Relaxed structures: BiYO2Te

One point defect at a time was put into BiYO2Te: Y vacancy; Bi vacancy; Y interstitial. The perfect cell has 25 atoms. Its lattice was held, and the atoms relaxed.

A neutral Y vacancy in BiYO2Te (I4mm), 25-atom cell, spin-polarized, relaxed in LDA:
{"group": "I4", "cell": {"a": 8.694, "c": 12.333}, "sites": [["Bi", "2a", 0, 0, 0.9405], ["Bi", "8c", 0.0943, 0.7089, 0.4359], ["O", "4b", 0, 0.5, 0.3429], ["O", "8c", 0.0962, 0.1995, 0.8449], ["O", "8c", 0.1073, 0.2109, 0.3524], ["Te", "2a", 0, 0, 0.6051], ["Te", "8c", 0.09, 0.7021, 0.1094], ["Y", "8c", 0.1029, 0.7003, 0.7603]]}

A neutral Bi vacancy in BiYO2Te (I4mm), 25-atom cell, relaxed in LDA:
{"group": "I4", "cell": {"a": 8.694, "c": 12.333}, "sites": [["Bi", "8c", 0.1073, 0.6996, 0.6405], ["O", "4b", 0, 0.5, 0.0524], ["O", "8c", 0.0923, 0.2023, 0.5477], ["O", "8c", 0.1116, 0.217, 0.0376], ["Te", "2a", 0, 0, 0.8104], ["Te", "8c", 0.0866, 0.7092, 0.3033], ["Y", "2a", 0, 0, 0.4624], ["Y", "8c", 0.0958, 0.7043, 0.9654]]}

A neutral Y interstitial in BiYO2Te (I4mm), 25-atom cell, relaxed in LDA:
{"group": "I4", "cell": {"a": 8.694, "c": 12.333}, "sites": [["Bi", "2a", 0, 0, 0.3172], ["Bi", "8c", 0.1119, 0.6763, 0.6419], ["O", "4b", 0, 0.5, 0.0336], ["O", "8c", 0.0957, 0.2067, 0.0214], ["O", "8c", 0.1074, 0.2193, 0.5557], ["Te", "2a", 0, 0, 0.7967], ["Te", "8c", 0.109, 0.6775, 0.2944], ["Y", "2a", 0, 0, 0.0852], ["Y", "2a", 0, 0, 0.5479], ["Y", "8c", 0.1101, 0.6922, 0.9441]]}
